Crystal record: InGaAlAs3 (Pmm2)

The starting structure is that of GaAs (F-43m), with 1/3 of the Ga replaced by In and 1/3 of the Ga replaced by Al in one ordered arrangement.

Method
Structure relaxed by PBEsol in the program Quantum ESPRESSO. Relaxed separately: the machine-learned potential PET-OMAD-S.

Computing times, on virtual CPUs of a shared server
Method | k-points | One run
PBEsol (Quantum ESPRESSO) | 7×2×5 | 4.4 min on 8 CPUs
LAK (VASP) | 7×2×5 | not given
PET-OMAD-S | n/a | under 1 s on 1 CPU
One run is the wall time to compute the 12-atom cell from scratch, at fixed geometry with those k-points, plus any analysis of its bands, orbitals and charges, which differs between methods.

Structure
{"space_group": "Pmm2 (No. 25)", "abc_angstrom": [4.103, 12.329, 5.802], "angles": [90, 90, 90], "sites": [["Al", "1b", 0, 0.5, 0.9971], ["Al", "1c", 0.5, 0, 0.5024], ["Ga", "2g", 0, 0.1603, 0.0017], ["As", "2h", 0.5, 0.1565, 0.7625], ["As", "2g", 0, 0.3308, 0.2238], ["As", "1d", 0.5, 0.5, 0.7645], ["As", "1a", 0, 0, 0.2608], ["In", "2h", 0.5, 0.3288, 0.4996]]}

Al has 4 As at 2.45 to 2.48 Å; In has 4 As at 2.60 to 2.61 Å; Ga has 4 As at 2.47 to 2.48 Å.

Properties
Property | Method and value
Formation energy (eV/atom) | PBEsol gives −0.300, PET-OMAD-S gives −0.299
Bulk modulus (GPa) | PET-OMAD-S gives 60

The tight-binding model GFN1-xTB has no result, as it failed a test of convergence.

Stability
At 0 K, local-orbital LDA in the program CP2K finds no imaginary vibration at the zone centre.